Relaxed structures: Ag3Li3Ga2

One point defect at a time was put into Ag3Li3Ga2: Ga vacancy (site 1 of 2); Ga vacancy (site 2 of 2). The perfect cell has 24 atoms. Its lattice was held, and the atoms relaxed.

A neutral Ga vacancy (site 1 of 2) in Ag3Li3Ga2 (P-6m2), 24-atom cell, relaxed in PBEsol (GPAW):
{"group": "R32", "cell": {"a": 9.811, "c": 13.433}, "sites": [["Ag", "9d", 0, 0.5035, 0], ["Ag", "18f", 0.0021, 0.4999, 0.333], ["Ga", "6c", 0, 0, 0.3304], ["Ga", "9e", 0, 0.3359, 0.5], ["Li", "9e", 0, 0.8338, 0.5], ["Li", "18f", 0.0012, 0.8331, 0.1609]]}

A neutral Ga vacancy (site 2 of 2) in Ag3Li3Ga2 (P-6m2), 24-atom cell, relaxed in PBEsol (GPAW):
{"group": "R32", "cell": {"a": 9.811, "c": 13.433}, "sites": [["Ag", "9d", 0, 0.1708, 0], ["Ag", "18f", 0.0041, 0.1678, 0.3249], ["Ga", "6c", 0, 0, 0.1604], ["Ga", "9d", 0, 0.6616, 0], ["Li", "9e", 0, 0.5072, 0.5], ["Li", "18f", 0.0107, 0.504, 0.1707]]}
